Relaxed structures: Ar

Hydrostatic pressure was applied to Ar. The atoms and the lattice relaxed at each pressure.

Ar (Fm-3m), relaxed in LDA (GPAW) (doubtful: the pseudopotential, basis or grid may have caused an error):
{"group": "Fm-3m", "cell": {"a": 4.858}, "sites": [["Ar", "4a", 0, 0, 0]]}

Ar (Fm-3m), relaxed in vdW-DF3-opt2 (Quantum ESPRESSO):
{"group": "Fm-3m", "cell": {"a": 5.21}, "sites": [["Ar", "4a", 0, 0, 0]]}

Ar (Fm-3m), at 1.5 GPa, relaxed in rVV10 (Quantum ESPRESSO):
{"group": "Fm-3m", "cell": {"a": 4.872}, "sites": [["Ar", "4a", 0, 0, 0]]}

Ar (Fm-3m), at 1.5 GPa, relaxed in LDA (GPAW) (doubtful: the pseudopotential, basis or grid may have caused an error):
{"group": "Fm-3m", "cell": {"a": 4.684}, "sites": [["Ar", "4a", 0, 0, 0]]}

Ar (Fm-3m), at 1.5 GPa, relaxed in vdW-DF3-opt2 (Quantum ESPRESSO):
{"group": "Fm-3m", "cell": {"a": 4.892}, "sites": [["Ar", "4a", 0, 0, 0]]}

Ar (Fm-3m), at 3 GPa, relaxed in LDA (GPAW) (doubtful: the pseudopotential, basis or grid may have caused an error):
{"group": "Fm-3m", "cell": {"a": 4.58}, "sites": [["Ar", "4a", 0, 0, 0]]}

Ar (Fm-3m), at 3 GPa, relaxed in vdW-DF3-opt2 (Quantum ESPRESSO):
{"group": "Fm-3m", "cell": {"a": 4.746}, "sites": [["Ar", "4a", 0, 0, 0]]}

Ar (Fm-3m), at 6 GPa, relaxed in HSE06+D3 (VASP):
{"group": "Fm-3m", "cell": {"a": 4.654}, "sites": [["Ar", "4a", 0, 0, 0]]}

Ar (Fm-3m), at 6 GPa, relaxed in rVV10 (Quantum ESPRESSO):
{"group": "Fm-3m", "cell": {"a": 4.577}, "sites": [["Ar", "4a", 0, 0, 0]]}

Ar (Fm-3m), at 6 GPa, relaxed in r2SCAN+D3(BJ) (our DFT code):
{"group": "Fm-3m", "cell": {"a": 4.593}, "sites": [["Ar", "4a", 0, 0, 0]]}

Ar (Fm-3m), at 6 GPa, relaxed in LDA (GPAW) (doubtful: the pseudopotential, basis or grid may have caused an error):
{"group": "Fm-3m", "cell": {"a": 4.444}, "sites": [["Ar", "4a", 0, 0, 0]]}

Ar (Fm-3m), at 6 GPa, relaxed in vdW-DF3-opt2 (Quantum ESPRESSO):
{"group": "Fm-3m", "cell": {"a": 4.572}, "sites": [["Ar", "4a", 0, 0, 0]]}
